Relaxed structures: Li2UTe3

Films of Li2UTe3 with (010) faces were cut to different thicknesses. Each has the bulk's composition, and bare surfaces. Indices refer to the conventional cell of the ordered crystal (C2/m). On the cubic axes of the simpler crystal in which Li and U aren't told apart, (010) is of the type {110}. The in-plane lattice was held at the bulk's, and all atoms relaxed.

The (010) surface of Li2UTe3 (C2/m), 6.4 Å film, spin-polarized, relaxed in PBEsol:
12
Lattice="7.2909 0.0211 0 -2.4651 6.894 0 0 0 17.3451" pbc="T T F"
Te 4.972 1.657 6.409
Te -0.147 5.258 6.409
Li 2.413 3.458 6.637
U 0 0 6.855
Li 3.645 0.011 8.673
Te 1.338 1.911 8.673
Li -1.233 3.447 8.673
Te 3.488 5.004 8.673
U 0 0 10.49
Li 2.413 3.458 10.708
Te 4.972 1.657 10.937
Te -0.147 5.258 10.937

The (010) surface of Li2UTe3 (C2/m), 12.7 Å film, spin-polarized, relaxed in PBEsol:
24
Lattice="7.2909 0.0211 0 -2.4651 6.894 0 0 0 23.7094" pbc="T T F"
Te 4.971 1.682 6.33
Te -0.145 5.233 6.33
U 0 0 6.81
Li 2.413 3.458 6.793
Li 3.645 0.011 8.243
Li -1.233 3.447 8.331
Te 1.283 1.793 8.723
Te 3.543 5.122 8.723
U 0 0 10.848
Te 4.839 1.734 10.752
Te -0.013 5.181 10.752
Li 2.413 3.458 10.955
Li 3.645 0.011 12.755
U -1.233 3.447 12.861
Te 1.219 1.734 12.957
Te 3.607 5.181 12.957
Te 4.775 1.675 14.986
Te 0.051 5.24 14.986
Li 0 0 15.379
Li 2.413 3.458 15.466
Li 3.645 0.011 16.916
U -1.233 3.447 16.9
Te 1.087 1.786 17.38
Te 3.739 5.129 17.38

The (010) surface of Li2UTe3 (C2/m), 19.1 Å film, spin-polarized, relaxed in PBEsol:
36
Lattice="7.2909 0.0211 0 -2.4651 6.894 0 0 0 30.0737" pbc="T T F"
Te 4.969 1.687 6.335
Te -0.143 5.229 6.335
U 0 0 6.783
Li 2.413 3.458 6.805
Li 3.645 0.011 8.264
Li -1.233 3.447 8.369
Te 1.278 1.781 8.713
Te 3.548 5.134 8.713
U 0 0 10.849
Te 4.847 1.74 10.782
Te -0.021 5.175 10.782
Li 2.413 3.458 10.922
Li 3.645 0.011 12.833
Te 1.241 1.732 12.945
U -1.233 3.447 12.92
Te 3.585 5.183 12.945
Li 0 0 15.037
Te 4.813 1.729 15.037
Li 2.413 3.458 15.037
Te 0.012 5.186 15.037
Te 1.241 1.732 17.128
Te 3.585 5.183 17.128
Li 3.645 0.011 17.241
U -1.233 3.447 17.153
U 0 0 19.225
Li 2.413 3.458 19.151
Te 4.847 1.74 19.292
Te -0.021 5.175 19.292
Te 1.278 1.781 21.361
Te 3.548 5.134 21.361
Li -1.233 3.447 21.704
Li 3.645 0.011 21.81
U 0 0 23.29
Li 2.413 3.458 23.268
Te 4.969 1.687 23.739
Te -0.143 5.229 23.739
